Relaxed structures from a DFT study of interstitial Pt in Si3N4 (P31c)

They can include metastable forms and reference structures, such as a clean host or a free molecule. Learned potentials proposed many of the starting structures, and made any amorphous part.

A periodic cell (N48PtSi36, charge +4), relaxed in r2SCAN:
85
Lattice="3.8763 -6.7139 5.6197 -7.7525 0 5.6197 -3.8763 -6.7139 -5.6197" pbc="T T T"
N -3.862 -6.728 -3.955
N -2.651 -8.871 -2.573
N -6.336 -6.739 -2.599
N -2.615 -4.619 -2.588
N -1.661 -11.127 -1.269
N -5.04 -9.331 -1.277
N -8.758 -6.385 -1.254
N -1.079 -2.695 -1.277
Si -3.538 -8.469 -1.152
N -1.001 -6.378 -1.241
Si -5.458 -6.244 -1.24
Si -2.545 -5.606 -1.168
N -5.599 -4.442 -1.235
N -3.849 -6.752 -1.146
Si -5 -3.206 -0.069
Si -1.339 -10.009 0.005
Si -6.164 -9.652 -0.007
Si -8.046 -7.337 0.011
Si -0.209 -7.273 0.031
Si -2.227 -2.894 -0.002
N -2.628 -8.865 0.241
N -2.751 -4.555 0.188
N -6.402 -6.62 0.253
Pt -6.943 -4.543 0.442
N -5.578 -9.035 1.52
N -1.037 -7.011 1.541
N -5.06 -4.114 1.528
N -1.658 -2.326 1.523
Si 0.328 -11.746 1.641
N -1.137 -10.825 1.555
Si -2.535 -7.867 1.644
N -8.772 -7.047 1.561
Si -3.511 -5.087 1.64
Si -1.607 -0.595 1.627
Si -10.312 -7.86 1.676
Si -5.501 -7.332 1.702
N -3.882 -6.752 1.651
N -7.712 -4.508 2.415
N -3.886 -11.218 2.487
N 0.01 -4.49 2.51
Si -2.332 -10.548 2.748
Si -4.103 -12.908 2.791
Si -5.245 -10.18 2.795
Si -0.202 -6.176 2.813
Si 1.59 -3.843 2.829
Si -9.134 -3.435 2.807
Si -1.326 -3.442 2.808
Si -7.971 -6.25 2.856
Si -6.13 -3.798 2.942
N -6.501 -11.342 3.028
N -2.644 -8.873 3.041
N 1.434 -6.72 3.047
N -2.639 -4.604 3.017
N -6.311 -6.698 3.058
N -6.496 -2.145 3.063
N -5.023 -9.379 4.348
N -1.025 -6.413 4.34
Si -3.567 -8.447 4.424
N -5.548 -4.428 4.4
Si -6.45 -12.302 4.459
N -3.854 -6.751 4.474
Si -5.491 -6.167 4.5
Si 2.264 -6.133 4.455
Si -2.545 -5.608 4.46
Si -7.407 -1.707 4.482
N 0.112 -8.875 5.24
N -7.754 -8.954 5.32
N -3.849 -2.262 5.3
Si -6.197 -9.608 5.626
Si -0.171 -7.194 5.611
Si -5.2 -3.292 5.676
N -2.667 -4.608 5.842
N -6.519 -11.301 5.851
N -2.658 -9.016 5.863
N -6.316 -6.762 5.863
N 1.453 -6.696 5.86
N -6.458 -2.105 5.85
N -5.524 -9.048 7.143
N -1.022 -7.077 7.134
N -5.017 -4.12 7.178
Si -2.552 -7.868 7.292
Si -5.498 -7.313 7.286
N -3.858 -6.756 7.267
Si -3.556 -5.043 7.271
N -3.862 -6.734 10.085

A periodic cell (N48PtSi36, charge +2), relaxed in r2SCAN:
85
Lattice="3.8763 -6.7139 5.6197 -7.7525 0 5.6197 -3.8763 -6.7139 -5.6197" pbc="T T T"
N -3.866 -6.72 -3.986
N -2.73 -8.893 -2.577
N -6.337 -6.691 -2.602
N -2.63 -4.62 -2.589
N -1.679 -11.124 -1.286
N -5.068 -9.339 -1.284
N -5.543 -4.39 -1.306
N -1.154 -2.652 -1.274
Si -3.599 -8.438 -1.159
N -3.901 -6.729 -1.158
N -8.772 -6.352 -1.25
N -1.039 -6.399 -1.247
Si -5.509 -6.118 -1.203
Si -2.58 -5.601 -1.147
Si -1.383 -9.985 -0.018
Si -6.19 -9.652 -0.025
Si -8.039 -7.418 0.033
Si -0.236 -7.271 0.022
Si -5.218 -3.262 -0.02
Si -2.31 -2.9 0.01
N -2.657 -8.84 0.218
N -6.433 -6.623 0.23
N -2.684 -4.582 0.221
Pt -8.117 -5.04 0.341
N -1.138 -10.814 1.504
N -5.606 -9.006 1.49
N -1.047 -7.031 1.536
N -5.053 -4.101 1.512
N -1.679 -2.318 1.527
Si -2.579 -7.836 1.634
N -8.757 -7.253 1.633
N -3.903 -6.715 1.634
Si -3.574 -5.015 1.643
Si -1.632 -0.588 1.632
Si 0.313 -11.74 1.665
Si -10.353 -7.904 1.667
Si -5.525 -7.28 1.652
N -7.79 -4.507 2.383
N -3.883 -11.167 2.482
N -0.02 -4.5 2.5
Si -4.08 -12.854 2.755
Si -2.294 -10.52 2.787
Si -5.24 -10.121 2.781
Si -0.242 -6.181 2.815
Si 1.547 -3.853 2.808
Si -6.167 -3.819 2.79
Si -1.36 -3.452 2.804
Si -9.155 -3.418 2.819
Si -7.998 -6.271 2.855
N -6.528 -11.288 3.007
N -2.669 -8.843 3.017
N -6.345 -6.705 3.033
N 1.405 -6.704 3.032
N -2.652 -4.601 3.026
N -6.565 -2.146 3.013
N -5.058 -9.284 4.308
N -1.042 -6.419 4.347
N -5.641 -4.42 4.329
Si -6.51 -12.297 4.38
Si -3.561 -8.399 4.433
N -3.89 -6.707 4.449
Si -2.566 -5.6 4.442
Si -7.451 -1.716 4.443
Si -5.522 -6.151 4.455
Si 2.214 -6.139 4.451
N -3.892 -2.314 5.237
N -7.779 -8.961 5.292
N 0.006 -8.948 5.306
Si -6.189 -9.517 5.595
Si -0.228 -7.266 5.618
Si -5.268 -3.315 5.609
N -6.385 -11.286 5.848
N -2.638 -8.83 5.821
N -6.337 -6.763 5.836
N 1.414 -6.731 5.844
N -2.668 -4.605 5.84
N -6.505 -2.11 5.816
N -5.062 -4.111 7.14
N -5.582 -9.02 7.154
Si -2.576 -7.839 7.245
N -1.041 -7.027 7.16
Si -3.586 -5.018 7.241
Si -5.517 -7.284 7.272
N -3.887 -6.717 7.27
N -3.898 -6.719 10.071

A periodic cell (N48PtSi36), relaxed in r2SCAN:
85
Lattice="3.8763 -6.7139 5.6197 -7.7525 0 5.6197 -3.8763 -6.7139 -5.6197" pbc="T T T"
N -3.9 -6.7 -3.993
N -2.773 -8.835 -2.629
N -6.345 -6.675 -2.606
N -2.653 -4.6 -2.6
N -5.047 -9.335 -1.281
N -8.778 -6.417 -1.28
N -5.577 -4.393 -1.282
N -1.165 -2.636 -1.282
N -1.739 -11.145 -1.245
Si -3.594 -8.399 -1.173
N -3.892 -6.701 -1.172
N -1.031 -6.358 -1.248
Si -5.521 -6.122 -1.184
Si -2.577 -5.576 -1.171
Si -1.39 -10.008 0.007
Si -6.186 -9.611 -0.015
Si -7.971 -7.265 -0.014
Si -0.222 -7.225 0.006
Si -5.223 -3.277 -0.003
Si -2.308 -2.886 -0.003
N -2.63 -8.811 0.196
N -6.333 -6.73 0.203
N -2.68 -4.568 0.212
N -1.168 -10.79 1.541
N -5.552 -9.013 1.509
N -8.807 -7.013 1.508
N -1.01 -7.025 1.539
N -5.034 -4.094 1.529
N -1.692 -2.314 1.528
Si 0.297 -11.72 1.634
Si -10.35 -7.829 1.616
Si -2.547 -7.831 1.635
Si -5.483 -7.269 1.613
N -3.854 -6.706 1.625
Si -3.558 -5.003 1.638
Si -1.648 -0.581 1.639
N -3.899 -11.164 2.497
N -7.767 -4.507 2.497
N 0.03 -4.474 2.497
Si -4.118 -12.853 2.798
Si -2.326 -10.527 2.811
Si -5.285 -10.137 2.827
Si -7.967 -6.221 2.825
Si -0.204 -6.155 2.811
Si -6.195 -3.852 2.799
Si 1.613 -3.791 2.827
Si -9.107 -3.466 2.811
Si -1.324 -3.441 2.798
N -6.468 -11.422 2.986
N -2.658 -8.835 3.02
N 1.427 -6.713 3.02
N -6.264 -6.609 2.988
N -2.611 -4.602 3.013
N -6.556 -2.157 3.016
Pt -7.744 -8.964 3.163
N -1.016 -6.405 4.338
N -5.563 -4.395 4.34
Si -6.44 -12.343 4.446
N -4.989 -9.363 4.375
Si -3.541 -8.414 4.45
N -3.858 -6.713 4.448
Si 2.235 -6.16 4.45
Si -5.479 -6.121 4.446
Si -2.543 -5.591 4.436
Si -7.449 -1.722 4.437
N -7.756 -8.953 5.311
N -0.002 -8.954 5.299
N -3.88 -2.24 5.304
Si -6.15 -9.629 5.625
Si -0.228 -7.272 5.617
Si -5.233 -3.272 5.606
N -6.567 -11.301 5.815
N -2.617 -8.829 5.833
N -6.317 -6.751 5.816
N 1.414 -6.752 5.833
N -2.666 -4.583 5.822
N -6.515 -2.121 5.824
N -1.032 -7.022 7.148
N -5.032 -4.12 7.129
N -5.582 -9.047 7.159
N -3.883 -6.745 7.245
Si -3.556 -5.053 7.233
Si -2.555 -7.852 7.259
Si -5.511 -7.314 7.255
N -3.886 -6.737 10.069

A periodic cell (N48PtSi36, charge -2), relaxed in r2SCAN:
85
Lattice="3.8763 -6.7139 5.6197 -7.7525 0 5.6197 -3.8763 -6.7139 -5.6197" pbc="T T T"
N -3.879 -6.718 -3.963
N -2.689 -8.857 -2.572
N -6.337 -6.709 -2.561
N -2.601 -4.614 -2.615
N -8.946 -6.63 -1.372
N -5.206 -4.305 -1.43
N -1.707 -11.114 -1.275
N -4.989 -9.395 -1.274
N -1.019 -6.403 -1.276
N -1.185 -2.596 -1.259
Si -3.594 -8.38 -1.158
Si -2.584 -5.595 -1.171
N -3.904 -6.685 -1.139
Si -5.653 -6.06 -1.037
Si -1.357 -9.977 -0.016
Si -6.181 -9.384 0.021
Si -0.218 -7.263 -0.006
Si -7.927 -7.201 0.007
Si -5.2 -3.296 -0.01
Si -2.306 -2.881 0.031
N -6.109 -7.403 0.118
N -2.621 -8.808 0.215
N -2.638 -4.578 0.231
Pt -7.277 -4.961 0.28
N -1.154 -10.808 1.492
N -1.012 -7.031 1.54
Si 0.312 -11.733 1.643
Si -2.549 -7.834 1.646
N -8.793 -7.109 1.581
N -4.924 -3.984 1.615
N -1.679 -2.313 1.557
N -5.506 -9.127 1.651
Si -10.33 -7.864 1.654
Si -5.449 -7.409 1.699
N -3.856 -6.709 1.686
Si -3.529 -5.007 1.662
Si -1.639 -0.574 1.687
N 0.011 -4.489 2.47
N -3.826 -11.22 2.6
N -7.748 -4.444 2.597
Si -2.236 -10.533 2.823
Si -7.964 -6.177 2.778
Si -0.224 -6.162 2.819
Si -6.144 -3.8 2.842
Si 1.563 -3.821 2.817
Si -9.118 -3.422 2.848
Si -1.328 -3.448 2.829
Si -4.098 -12.913 2.867
Si -5.189 -10.217 2.888
N -2.661 -8.845 3.029
N -6.309 -6.697 3.019
N 1.417 -6.699 3.037
N -2.589 -4.619 3.036
N -6.58 -2.133 3.028
N -6.507 -11.329 3.055
Si -6.457 -12.36 4.443
N -5.024 -9.313 4.38
N -1.014 -6.388 4.363
N -5.582 -4.413 4.372
Si -3.542 -8.4 4.46
N -3.858 -6.697 4.477
Si -5.496 -6.137 4.454
Si 2.222 -6.134 4.472
Si -2.544 -5.542 4.498
Si -7.451 -1.699 4.469
N -7.742 -8.956 5.304
N 0.021 -8.922 5.346
N -3.958 -2.248 5.306
Si -6.172 -9.62 5.633
Si -0.215 -7.252 5.644
Si -5.251 -3.275 5.644
N -6.546 -11.314 5.825
N -2.595 -8.801 5.836
N -6.322 -6.74 5.841
N -2.671 -4.501 5.843
N 1.422 -6.718 5.868
N -6.575 -2.16 5.867
N -5.573 -9.028 7.172
N -1.029 -6.993 7.154
N -5.039 -4.096 7.177
Si -2.544 -7.818 7.278
Si -5.498 -7.285 7.271
N -3.869 -6.696 7.273
Si -3.537 -4.977 7.253
N -3.922 -6.723 10.095

A periodic cell (N48PtSi36, charge -4), relaxed in r2SCAN:
85
Lattice="3.8763 -6.7139 5.6197 -7.7525 0 5.6197 -3.8763 -6.7139 -5.6197" pbc="T T T"
N -3.89 -6.7 -3.976
N -2.858 -8.807 -2.555
N -6.401 -6.606 -2.623
N -2.632 -4.584 -2.619
N -5.085 -9.326 -1.271
N -1.039 -6.404 -1.303
N -5.563 -4.374 -1.287
N -1.16 -2.621 -1.297
N -1.783 -11.129 -1.249
N -8.738 -6.474 -1.18
Si -5.563 -6.107 -1.209
Si -2.577 -5.58 -1.195
Si -3.645 -8.395 -1.127
N -3.921 -6.67 -1.14
Si -1.399 -10.006 -0.013
Si -6.193 -9.622 0.046
Si -7.945 -7.337 0.028
Si -0.25 -7.295 -0.025
Si -5.201 -3.278 -0.007
Si -2.282 -2.867 -0.01
N -2.62 -8.782 0.208
N -6.336 -6.696 0.205
N -2.649 -4.557 0.196
N -5.258 -8.93 1.367
N -1.172 -10.794 1.538
N -8.805 -6.985 1.534
N -1.022 -6.983 1.514
N -5.006 -4.069 1.549
N -1.709 -2.292 1.534
Si 0.3 -11.721 1.616
Si -2.551 -7.81 1.642
Si -5.444 -7.254 1.578
N -3.83 -6.648 1.646
Si -3.519 -4.969 1.645
Si -10.319 -7.897 1.661
Si -1.665 -0.539 1.664
Pt -7.743 -9.527 2.433
N -3.904 -11.074 2.501
N -7.746 -4.446 2.504
N 0.042 -4.45 2.483
Si 1.741 -3.769 2.67
Si -4.317 -12.727 2.814
Si -2.338 -10.508 2.802
Si -5.461 -10.071 2.82
Si -7.965 -6.139 2.784
Si -0.195 -6.13 2.801
Si -9.117 -3.384 2.761
Si -1.282 -3.412 2.814
N -6.118 -11.822 2.928
Si -6.149 -3.828 2.874
N -2.617 -8.8 3.04
N -6.294 -6.633 2.957
N -2.582 -4.585 3.016
N -6.51 -2.153 3.04
N 1.387 -6.769 3.057
N -1.016 -6.416 4.326
N -4.991 -9.335 4.392
N -3.865 -6.704 4.436
Si -5.501 -6.112 4.425
Si 2.218 -6.129 4.434
Si -2.538 -5.583 4.443
N -5.572 -4.389 4.408
Si -7.443 -1.7 4.429
Si -6.388 -12.401 4.502
Si -3.551 -8.414 4.458
N -7.798 -8.979 5.349
N 0.02 -8.961 5.273
N -3.884 -2.282 5.257
Si -6.175 -9.55 5.634
Si -0.208 -7.273 5.609
N -6.358 -6.868 5.689
N -6.562 -11.279 5.805
N -2.592 -8.855 5.821
N 1.422 -6.746 5.826
N -2.597 -4.616 5.832
N -6.563 -2.102 5.816
Si -5.248 -3.333 5.939
N -5.579 -8.959 7.149
N -0.976 -7.091 7.138
N -5.282 -4.993 7.051
Si -5.463 -6.994 7.189
N -3.762 -6.81 7.236
Si -2.505 -7.895 7.256
Si -3.509 -5.043 7.302
N -3.904 -6.721 10.081

A periodic cell (N48PtSi36, charge -3, atomic moments summing to 0.5 μB), relaxed in r2SCAN:
85
Lattice="3.8763 -6.7139 5.6197 -7.7525 0 5.6197 -3.8763 -6.7139 -5.6197" pbc="T T T"
N -3.883 -6.717 -3.978
N -2.856 -8.811 -2.571
N -6.386 -6.625 -2.619
N -2.631 -4.604 -2.612
N -5.08 -9.326 -1.263
N -1.024 -6.409 -1.292
N -5.575 -4.377 -1.281
N -1.159 -2.637 -1.29
N -1.754 -11.145 -1.237
N -8.737 -6.464 -1.206
Si -5.55 -6.111 -1.198
Si -2.569 -5.593 -1.183
Si -3.637 -8.401 -1.129
N -3.911 -6.681 -1.142
Si -1.386 -10.011 0.005
Si -6.192 -9.617 0.038
Si -7.944 -7.312 0.025
Si -0.233 -7.286 -0.006
Si -5.216 -3.264 -0.012
Si -2.292 -2.877 -0.004
N -2.619 -8.793 0.211
N -6.327 -6.707 0.213
N -2.649 -4.565 0.199
N -5.302 -8.957 1.403
N -1.172 -10.811 1.547
N -1.018 -6.979 1.524
N -8.814 -6.939 1.511
N -5.008 -4.069 1.526
N -1.706 -2.304 1.535
Si 0.301 -11.74 1.622
Si -2.545 -7.812 1.644
Si -5.45 -7.264 1.601
N -3.835 -6.66 1.647
Si -3.524 -4.976 1.644
Si -10.294 -7.886 1.658
Si -1.652 -0.558 1.659
N -3.908 -11.104 2.507
Pt -7.738 -9.417 2.511
N -7.741 -4.462 2.496
N 0.06 -4.438 2.52
Si 1.758 -3.737 2.737
Si -4.25 -12.771 2.811
Si -2.339 -10.518 2.806
Si -5.425 -10.113 2.814
Si -7.954 -6.155 2.79
Si -0.185 -6.114 2.799
Si -6.155 -3.818 2.821
Si -9.106 -3.436 2.79
Si -1.281 -3.417 2.819
N -6.209 -11.761 2.931
N -2.628 -8.813 3.036
N 1.421 -6.737 3.022
N -6.291 -6.647 2.983
N -2.583 -4.588 3.014
N -6.533 -2.14 3.021
N -1.007 -6.408 4.327
N -5.553 -4.386 4.331
N -5 -9.351 4.382
N -3.861 -6.706 4.441
Si -5.492 -6.11 4.449
Si 2.236 -6.146 4.439
Si -2.536 -5.582 4.444
Si -7.436 -1.724 4.443
Si -6.395 -12.405 4.483
Si -3.557 -8.415 4.45
N -3.877 -2.264 5.241
N 0.013 -8.957 5.274
N -7.784 -8.976 5.392
Si -6.183 -9.599 5.613
Si -0.214 -7.27 5.61
N -6.566 -11.301 5.806
N -2.61 -8.83 5.83
N -6.332 -6.846 5.754
N 1.424 -6.757 5.826
N -2.63 -4.6 5.83
Si -5.224 -3.321 5.762
N -6.531 -2.132 5.831
N -5.305 -4.666 6.92
N -1.001 -7.064 7.135
N -5.572 -9.028 7.15
Si -5.485 -7.252 7.224
N -3.851 -6.751 7.249
Si -2.549 -7.837 7.256
Si -3.58 -4.963 7.288
N -3.891 -6.75 10.096

A periodic cell (N48PtSi36, charge -1, atomic moments summing to 0.7 μB), relaxed in r2SCAN:
85
Lattice="3.8763 -6.7139 5.6197 -7.7525 0 5.6197 -3.8763 -6.7139 -5.6197" pbc="T T T"
N -3.922 -6.698 -3.995
N -2.796 -8.808 -2.639
N -6.363 -6.662 -2.61
N -2.66 -4.599 -2.597
N -5.053 -9.319 -1.291
N -8.79 -6.43 -1.288
N -5.591 -4.39 -1.281
N -1.16 -2.649 -1.282
N -1.719 -11.14 -1.234
Si -3.596 -8.392 -1.171
N -3.904 -6.692 -1.166
N -1.037 -6.376 -1.235
Si -5.536 -6.118 -1.185
Si -2.576 -5.581 -1.172
Si -1.381 -10.005 0.026
Si -6.17 -9.6 -0.007
Si -7.988 -7.259 -0.005
Si -0.223 -7.235 0.027
Si -5.222 -3.279 -0.007
Si -2.307 -2.885 -0.008
N -2.618 -8.798 0.193
N -6.344 -6.724 0.205
N -2.676 -4.564 0.207
N -5.413 -9 1.443
N -8.885 -6.905 1.446
N -5.028 -4.091 1.526
N -1.697 -2.311 1.524
Si 0.285 -11.722 1.638
N -1.197 -10.813 1.552
Si -10.358 -7.811 1.602
Si -2.544 -7.82 1.638
Si -5.463 -7.272 1.601
N -1.017 -6.989 1.551
N -3.841 -6.687 1.624
Si -3.546 -4.992 1.639
Si -1.662 -0.577 1.64
N -3.942 -11.146 2.521
N -7.762 -4.554 2.519
N 0.068 -4.448 2.519
Si -4.141 -12.835 2.797
Si -2.36 -10.529 2.813
Si -5.368 -10.09 2.824
Si -7.965 -6.315 2.824
Si -0.188 -6.126 2.812
Si -6.2 -3.881 2.797
Si 1.694 -3.743 2.824
Si -9.089 -3.494 2.812
Si -1.296 -3.431 2.796
N -6.483 -11.452 2.978
N -2.654 -8.83 3.023
N 1.431 -6.721 3.023
N -6.23 -6.606 2.98
N -2.59 -4.593 3.009
N -6.558 -2.178 3.012
Pt -7.754 -8.958 3.118
N -1.007 -6.395 4.339
N -5.544 -4.399 4.329
Si -6.446 -12.348 4.449
N -5.006 -9.347 4.385
Si -3.546 -8.413 4.448
Si 2.238 -6.156 4.448
Si -5.47 -6.124 4.449
Si -2.532 -5.581 4.435
Si -7.444 -1.736 4.436
N -3.844 -6.707 4.454
N -0.002 -8.953 5.291
N -3.879 -2.24 5.332
N -7.756 -8.954 5.429
Si -6.157 -9.623 5.646
Si -0.23 -7.27 5.613
Si -5.229 -3.29 5.614
N -6.584 -11.298 5.813
N -2.615 -8.834 5.828
N -6.311 -6.767 5.813
N 1.409 -6.751 5.829
N -2.655 -4.577 5.824
N -6.514 -2.133 5.826
N -1.032 -7.03 7.144
N -5.09 -4.247 7.064
N -5.547 -9.06 7.17
N -3.874 -6.764 7.244
Si -3.568 -5.067 7.22
Si -2.552 -7.867 7.26
Si -5.502 -7.321 7.257
N -3.887 -6.751 10.074

A periodic cell (N48PtSi36, charge +1, atomic moments summing to 0.9 μB), relaxed in r2SCAN:
85
Lattice="3.8763 -6.7139 5.6197 -7.7525 0 5.6197 -3.8763 -6.7139 -5.6197" pbc="T T T"
N -3.897 -6.71 -3.982
N -2.693 -8.853 -2.606
N -6.335 -6.693 -2.599
N -2.639 -4.609 -2.602
N -1.706 -11.119 -1.285
N -5.045 -9.34 -1.28
N -8.781 -6.405 -1.29
N -1.035 -6.378 -1.275
N -5.565 -4.398 -1.283
N -1.165 -2.626 -1.278
Si -3.58 -8.413 -1.179
N -3.888 -6.714 -1.169
Si -5.514 -6.129 -1.185
Si -2.58 -5.584 -1.17
Si -1.395 -10.011 0.001
Si -6.211 -9.619 -0.037
Si -7.988 -7.258 -0.016
Si -0.236 -7.221 0.005
Si -5.22 -3.277 -0.001
Si -2.307 -2.89 -0.001
N -2.646 -8.829 0.209
N -6.344 -6.726 0.203
N -2.677 -4.577 0.214
N -1.151 -10.782 1.533
N -5.624 -9.022 1.54
N -8.818 -6.983 1.507
N -1.024 -7.038 1.534
N -5.043 -4.105 1.53
N -1.694 -2.316 1.53
Si 0.305 -11.729 1.634
Si -10.341 -7.833 1.628
Si -2.56 -7.842 1.639
Si -5.494 -7.255 1.596
N -3.872 -6.712 1.635
Si -3.564 -5.005 1.637
Si -1.645 -0.583 1.634
N -3.863 -11.192 2.469
N -7.758 -4.457 2.483
N -0.018 -4.487 2.487
Si -4.097 -12.878 2.795
Si -2.301 -10.53 2.811
Si -5.202 -10.179 2.842
Si -0.225 -6.171 2.815
Si -8.016 -6.128 2.793
Si -6.185 -3.812 2.801
Si 1.548 -3.834 2.799
Si -9.121 -3.442 2.817
Si -1.361 -3.445 2.8
N -6.488 -11.371 3
N -2.666 -8.845 3.022
N -6.352 -6.7 3.012
N 1.416 -6.696 3.022
N -2.639 -4.605 3.024
N -6.543 -2.132 3.031
Pt -7.343 -8.89 3.109
N -1.037 -6.416 4.339
N -5.577 -4.407 4.332
Si -6.442 -12.334 4.45
N -4.937 -9.42 4.408
N -3.885 -6.726 4.445
Si 2.237 -6.145 4.447
Si -2.564 -5.602 4.44
Si -7.45 -1.709 4.448
Si -3.529 -8.422 4.465
Si -5.503 -6.131 4.459
N -7.767 -8.948 5.247
N 0.002 -8.955 5.306
N -3.897 -2.237 5.301
Si -6.144 -9.635 5.634
Si -0.228 -7.27 5.618
Si -5.247 -3.277 5.611
N -6.567 -11.3 5.819
N -2.604 -8.819 5.845
N -6.334 -6.75 5.824
N 1.414 -6.734 5.831
N -2.686 -4.585 5.823
N -6.522 -2.122 5.836
N -1.032 -7.013 7.147
N -5.047 -4.113 7.144
N -5.61 -9.033 7.166
Si -3.571 -5.045 7.239
Si -2.552 -7.838 7.265
Si -5.518 -7.302 7.263
N -3.888 -6.737 7.252
N -3.887 -6.725 10.071

A periodic cell (N48PtSi36, charge +3, atomic moments summing to 0.8 μB), relaxed in r2SCAN:
85
Lattice="3.8763 -6.7139 5.6197 -7.7525 0 5.6197 -3.8763 -6.7139 -5.6197" pbc="T T T"
N -3.862 -6.73 -3.953
N -2.65 -8.871 -2.572
N -6.338 -6.738 -2.598
N -2.613 -4.621 -2.59
N -1.664 -11.128 -1.264
N -5.037 -9.331 -1.274
N -8.786 -6.426 -1.275
N -1.087 -2.691 -1.278
Si -3.54 -8.463 -1.152
N -1.001 -6.389 -1.248
Si -5.464 -6.235 -1.234
Si -2.543 -5.607 -1.167
N -5.603 -4.437 -1.233
N -3.854 -6.748 -1.15
Si -1.341 -10.006 0.01
Si -6.164 -9.651 -0.004
Si -8.05 -7.335 -0.002
Si -0.208 -7.275 0.031
Si -5.018 -3.219 -0.031
Si -2.23 -2.903 0.001
N -2.628 -8.858 0.241
N -6.411 -6.614 0.248
N -2.72 -4.568 0.195
Pt -6.993 -4.533 0.416
N -5.571 -9.029 1.519
N -1.034 -7.014 1.542
N -1.657 -2.331 1.528
Si 0.329 -11.749 1.638
N -1.139 -10.826 1.556
Si -2.543 -7.857 1.645
N -8.774 -7.046 1.555
N -3.88 -6.736 1.646
N -4.982 -4.065 1.565
Si -1.607 -0.598 1.631
Si -10.313 -7.861 1.673
Si -5.496 -7.32 1.692
Si -3.498 -5.066 1.656
N -7.709 -4.508 2.412
N -3.888 -11.22 2.496
N 0.018 -4.49 2.513
Si -4.112 -12.913 2.798
Si -2.334 -10.548 2.757
Si -5.245 -10.174 2.8
Si -7.969 -6.246 2.848
Si -0.202 -6.175 2.815
Si 1.593 -3.844 2.83
Si -1.323 -3.451 2.816
Si -9.127 -3.437 2.805
Si -6.109 -3.798 2.918
N -6.505 -11.335 3.03
N -2.649 -8.872 3.038
N 1.435 -6.72 3.045
N -2.618 -4.61 3.034
N -6.311 -6.696 3.051
N -6.503 -2.147 3.057
N -5.037 -9.357 4.34
N -1.017 -6.422 4.344
Si -3.573 -8.441 4.424
N -5.552 -4.428 4.394
Si -6.449 -12.314 4.452
N -3.851 -6.746 4.473
Si -5.487 -6.167 4.495
Si 2.265 -6.138 4.456
Si -2.538 -5.612 4.464
Si -7.408 -1.708 4.478
N 0.104 -8.895 5.244
N -7.756 -8.956 5.321
N -3.849 -2.266 5.305
Si -6.196 -9.609 5.618
Si -0.17 -7.213 5.611
Si -5.204 -3.293 5.671
N -6.52 -11.305 5.844
N -2.655 -4.609 5.847
N -2.665 -9.007 5.863
N -6.317 -6.759 5.861
N 1.451 -6.706 5.859
N -6.466 -2.112 5.851
N -5.533 -9.05 7.142
N -1.022 -7.078 7.13
N -5.017 -4.121 7.176
Si -2.556 -7.867 7.289
Si -5.496 -7.312 7.282
N -3.859 -6.754 7.266
Si -3.554 -5.044 7.27
N -3.868 -6.736 10.084

A periodic cell (N48PtSi36), relaxed in r2SCAN:
85
Lattice="3.8763 -6.7139 5.6197 -7.7525 0 5.6197 -3.8763 -6.7139 -5.6197" pbc="T T T"
N -3.897 -6.703 -4.004
N -2.795 -8.837 -2.644
N -6.339 -6.689 -2.608
N -2.641 -4.608 -2.612
N -5.042 -9.346 -1.287
N -8.767 -6.428 -1.283
N -1.024 -6.369 -1.264
N -5.571 -4.402 -1.288
N -1.158 -2.641 -1.29
N -1.757 -11.164 -1.233
Si -3.594 -8.404 -1.18
N -3.888 -6.705 -1.177
Si -5.517 -6.131 -1.187
Si -2.571 -5.583 -1.182
Si -1.379 -10.009 -0.005
Si -6.175 -9.621 -0.021
Si -7.964 -7.272 -0.015
Si -0.217 -7.224 0
Si -5.219 -3.285 -0.011
Si -2.302 -2.894 -0.01
N -2.62 -8.81 0.184
N -6.328 -6.736 0.203
N -2.671 -4.578 0.202
N -1.155 -10.786 1.533
N -5.529 -9.028 1.497
N -8.807 -7.009 1.501
N -1.007 -7.028 1.531
N -5.027 -4.102 1.523
N -1.682 -2.326 1.52
Si 0.303 -11.724 1.623
Si -10.346 -7.831 1.606
Si -2.544 -7.836 1.626
Si -5.48 -7.286 1.612
N -3.853 -6.713 1.623
Si -3.549 -5.01 1.63
Si -1.641 -0.593 1.636
N -3.881 -11.178 2.488
N -7.755 -4.505 2.485
N 0.046 -4.484 2.489
Si -4.111 -12.865 2.792
Si -2.313 -10.533 2.803
Si -5.268 -10.156 2.809
Si -7.967 -6.209 2.808
Si -0.196 -6.163 2.805
Si -6.185 -3.851 2.791
Si 1.625 -3.788 2.836
Si -9.101 -3.468 2.802
Si -1.308 -3.45 2.789
N -6.438 -11.454 2.968
N -2.652 -8.843 3.011
N -6.283 -6.651 2.992
N 1.433 -6.727 3.016
N -2.598 -4.611 3.003
N -6.548 -2.16 3.009
Pt -7.815 -9.073 3.155
N -1.011 -6.416 4.332
N -5.555 -4.404 4.33
Si -6.429 -12.356 4.439
N -4.994 -9.366 4.353
Si -3.539 -8.423 4.437
N -3.857 -6.722 4.437
Si 2.236 -6.173 4.448
Si -5.48 -6.133 4.436
Si -2.538 -5.602 4.424
Si -7.441 -1.727 4.431
N 0.002 -8.965 5.29
N -7.743 -8.948 5.297
N -3.868 -2.245 5.297
Si -6.144 -9.635 5.61
Si -0.222 -7.283 5.611
Si -5.221 -3.275 5.596
N -6.563 -11.306 5.801
N -2.616 -8.838 5.822
N 1.42 -6.77 5.83
N -6.314 -6.745 5.814
N -2.658 -4.593 5.81
N -6.503 -2.126 5.815
N -5.573 -9.055 7.145
N -1.026 -7.035 7.141
N -5.001 -4.101 7.136
Si -2.55 -7.859 7.248
Si -5.508 -7.321 7.247
N -3.881 -6.754 7.234
Si -3.539 -5.066 7.223
N -3.881 -6.743 10.06
